Relaxed structures: GeSiC

In GeSiC, every Ge atom was replaced by Sn or Pb. Each began in the structure of GeSiC, and the atoms and the lattice relaxed within its symmetry.

GeSiC (Cm), relaxed in GAM (VASP):
{"group": "Cm", "cell": {"a": 11.408, "b": 3.38, "c": 4.961, "beta": 115.15}, "sites": [["C", "2a", 0.0197, 0.5, 0.7235], ["C", "2a", 0.1414, 0.5, 0.6609], ["Ge", "2a", 0.01, 0, 0.9543], ["Ge", "2a", 0.3134, 0.5, 0.0413], ["Si", "2a", 0.1645, 0, 0.4739], ["Si", "2a", 0.351, 0, 0.396]]}

GeSiC (Cm), relaxed in r2SCAN+SOC (our DFT code):
{"group": "Cm", "cell": {"a": 11.355, "b": 3.365, "c": 4.927, "beta": 115.19}, "sites": [["C", "2a", 0.0192, 0.5, 0.7259], ["C", "2a", 0.142, 0.5, 0.6618], ["Ge", "2a", 0.0093, 0, 0.9556], ["Ge", "2a", 0.3145, 0.5, 0.0397], ["Si", "2a", 0.1638, 0, 0.4739], ["Si", "2a", 0.3511, 0, 0.3932]]}

GeSiC (Cm), relaxed in HISS+SOC (our DFT code):
{"group": "Cm", "cell": {"a": 11.283, "b": 3.347, "c": 4.882, "beta": 115.23}, "sites": [["C", "2a", 0.0193, 0.5, 0.727], ["C", "2a", 0.1426, 0.5, 0.6632], ["Ge", "2a", 0.0086, 0, 0.9539], ["Ge", "2a", 0.3141, 0.5, 0.04], ["Si", "2a", 0.164, 0, 0.4743], ["Si", "2a", 0.3512, 0, 0.3916]]}

SnSiC (Cm), relaxed in r2SCAN (our DFT code):
{"group": "Cm", "cell": {"a": 11.839, "b": 3.34, "c": 5.557, "beta": 113.61}, "sites": [["C", "2a", 0.0175, 0.5, 0.6953], ["C", "2a", 0.1299, 0.5, 0.6257], ["Si", "2a", 0.1657, 0, 0.4878], ["Si", "2a", 0.3564, 0, 0.44], ["Sn", "2a", 0.026, 0, 0.9666], ["Sn", "2a", 0.3045, 0.5, 0.0346]]}

SnSiC (Cm), relaxed in r2SCAN+SOC (our DFT code):
{"group": "Cm", "cell": {"a": 11.835, "b": 3.34, "c": 5.555, "beta": 113.61}, "sites": [["C", "2a", 0.0174, 0.5, 0.6954], ["C", "2a", 0.13, 0.5, 0.6258], ["Si", "2a", 0.1657, 0, 0.4877], ["Si", "2a", 0.3564, 0, 0.4398], ["Sn", "2a", 0.026, 0, 0.9667], ["Sn", "2a", 0.3046, 0.5, 0.0347]]}

SnSiC (Cm), relaxed in HSE06 (our DFT code):
{"group": "Cm", "cell": {"a": 11.784, "b": 3.291, "c": 5.59, "beta": 113.41}, "sites": [["C", "2a", 0.0178, 0.5, 0.697], ["C", "2a", 0.1289, 0.5, 0.6238], ["Si", "2a", 0.1649, 0, 0.4879], ["Si", "2a", 0.3575, 0, 0.4449], ["Sn", "2a", 0.0279, 0, 0.9681], ["Sn", "2a", 0.3031, 0.5, 0.0283]]}

SnSiC (Cm), relaxed in HISS+SOC (our DFT code):
{"group": "Cm", "cell": {"a": 11.729, "b": 3.277, "c": 5.554, "beta": 113.56}, "sites": [["C", "2a", 0.0177, 0.5, 0.6984], ["C", "2a", 0.13, 0.5, 0.6266], ["Si", "2a", 0.1644, 0, 0.4867], ["Si", "2a", 0.3573, 0, 0.4436], ["Sn", "2a", 0.0271, 0, 0.9674], ["Sn", "2a", 0.3034, 0.5, 0.0273]]}

PbSiC (Cm), unstable to distortion according to a learned potential, relaxed in PBEsol (our DFT code) (doubtful: two programs disagree under PBEsol):
{"group": "Cm", "cell": {"a": 11.257, "b": 3.134, "c": 7.891, "beta": 111.25}, "sites": [["C", "2a", 0.3507, 0, 0.4049], ["C", "2a", 0.4741, 0, 0.4633], ["Pb", "2a", 0.0393, 0, 0.0665], ["Pb", "2a", 0.249, 0, 0.8958], ["Si", "2a", 0.1433, 0.5, 0.5671], ["Si", "2a", 0.2436, 0.5, 0.3522]]}

PbSiC (Cm), unstable to distortion according to a learned potential, relaxed in GAM (VASP):
{"group": "Cm", "cell": {"a": 11.328, "b": 3.215, "c": 8.635, "beta": 112.59}, "sites": [["C", "2a", 0.3447, 0, 0.4221], ["C", "2a", 0.4689, 0, 0.4721], ["Pb", "2a", 0.0576, 0, 0.0624], ["Pb", "2a", 0.2499, 0, 0.8597], ["Si", "2a", 0.1361, 0.5, 0.5593], ["Si", "2a", 0.2427, 0.5, 0.3743]]}

PbSiC (Cm), unstable to distortion according to a learned potential, relaxed in r2SCAN+SOC (our DFT code):
{"group": "Cm", "cell": {"a": 11.196, "b": 3.157, "c": 8.117, "beta": 109.01}, "sites": [["C", "2a", 0.0311, 0.5, 0.5292], ["C", "2a", 0.1526, 0.5, 0.588], ["Pb", "2a", 0.2472, 0.5, 0.1242], ["Pb", "2a", 0.4468, 0.5, 0.9331], ["Si", "2a", 0.2581, 0, 0.6414], ["Si", "2a", 0.3643, 0, 0.4342]]}

PbSiC (Cm), unstable to distortion according to a learned potential, relaxed in HSE06 (our DFT code):
{"group": "Cm", "cell": {"a": 11.143, "b": 3.143, "c": 8.149, "beta": 108.82}, "sites": [["C", "2a", 0.0305, 0.5, 0.5296], ["C", "2a", 0.1517, 0.5, 0.5897], ["Pb", "2a", 0.2469, 0.5, 0.1232], ["Pb", "2a", 0.4494, 0.5, 0.9319], ["Si", "2a", 0.2591, 0, 0.6437], ["Si", "2a", 0.3623, 0, 0.432]]}

PbSiC (Cm), unstable to distortion according to a learned potential, relaxed in HISS+SOC (our DFT code):
{"group": "Cm", "cell": {"a": 11.094, "b": 3.123, "c": 8.139, "beta": 107.57}, "sites": [["C", "2a", 0.033, 0.5, 0.5283], ["C", "2a", 0.1527, 0.5, 0.5875], ["Pb", "2a", 0.2463, 0.5, 0.1292], ["Pb", "2a", 0.4427, 0.5, 0.9305], ["Si", "2a", 0.259, 0, 0.6416], ["Si", "2a", 0.3663, 0, 0.4329]]}

SnSiC (Cm), held on the lattice of GeSiC, relaxed in r2SCAN (our DFT code):
{"group": "Cm", "cell": {"a": 11.355, "b": 3.364, "c": 4.929, "beta": 115.18}, "sites": [["C", "2a", 0.0186, 0.5, 0.6983], ["C", "2a", 0.1332, 0.5, 0.625], ["Si", "2a", 0.1692, 0, 0.4944], ["Si", "2a", 0.3505, 0, 0.4291], ["Sn", "2a", 0.0217, 0, 0.9634], ["Sn", "2a", 0.3068, 0.5, 0.0398]]}

SnSiC (Cm), held on the lattice of GeSiC, relaxed in PBEsol (our DFT code):
{"group": "Cm", "cell": {"a": 11.35, "b": 3.298, "c": 4.979, "beta": 115.24}, "sites": [["C", "2a", 0.0185, 0.5, 0.6961], ["C", "2a", 0.1307, 0.5, 0.6213], ["Si", "2a", 0.1693, 0, 0.4969], ["Si", "2a", 0.3506, 0, 0.4348], ["Sn", "2a", 0.0247, 0, 0.9678], ["Sn", "2a", 0.3063, 0.5, 0.0331]]}

SnSiC (Cm), held on the lattice of GeSiC, relaxed in GAM (VASP):
{"group": "Cm", "cell": {"a": 11.408, "b": 3.38, "c": 4.961, "beta": 115.15}, "sites": [["C", "2a", 0.0169, 0.5, 0.6941], ["C", "2a", 0.1267, 0.5, 0.6117], ["Si", "2a", 0.1719, 0, 0.5111], ["Si", "2a", 0.3492, 0, 0.4364], ["Sn", "2a", 0.0296, 0, 0.9684], ["Sn", "2a", 0.3058, 0.5, 0.0282]]}

SnSiC (Cm), held on the lattice of GeSiC, relaxed in r2SCAN+SOC (our DFT code):
{"group": "Cm", "cell": {"a": 11.355, "b": 3.365, "c": 4.927, "beta": 115.18}, "sites": [["C", "2a", 0.0187, 0.5, 0.6984], ["C", "2a", 0.1333, 0.5, 0.6252], ["Si", "2a", 0.1691, 0, 0.4942], ["Si", "2a", 0.3505, 0, 0.4289], ["Sn", "2a", 0.0216, 0, 0.9633], ["Sn", "2a", 0.3069, 0.5, 0.04]]}

SnSiC (Cm), held on the lattice of GeSiC, relaxed in HSE06 (our DFT code):
{"group": "Cm", "cell": {"a": 11.34, "b": 3.36, "c": 4.913, "beta": 115.19}, "sites": [["C", "2a", 0.019, 0.5, 0.6993], ["C", "2a", 0.1337, 0.5, 0.6262], ["Si", "2a", 0.1685, 0, 0.4934], ["Si", "2a", 0.3508, 0, 0.4299], ["Sn", "2a", 0.0214, 0, 0.9618], ["Sn", "2a", 0.3065, 0.5, 0.0394]]}

SnSiC (Cm), held on the lattice of GeSiC, relaxed in HISS+SOC (our DFT code):
{"group": "Cm", "cell": {"a": 11.282, "b": 3.347, "c": 4.882, "beta": 115.24}, "sites": [["C", "2a", 0.019, 0.5, 0.7005], ["C", "2a", 0.1347, 0.5, 0.6289], ["Si", "2a", 0.1685, 0, 0.4912], ["Si", "2a", 0.3508, 0, 0.428], ["Sn", "2a", 0.0202, 0, 0.9605], ["Sn", "2a", 0.3067, 0.5, 0.041]]}
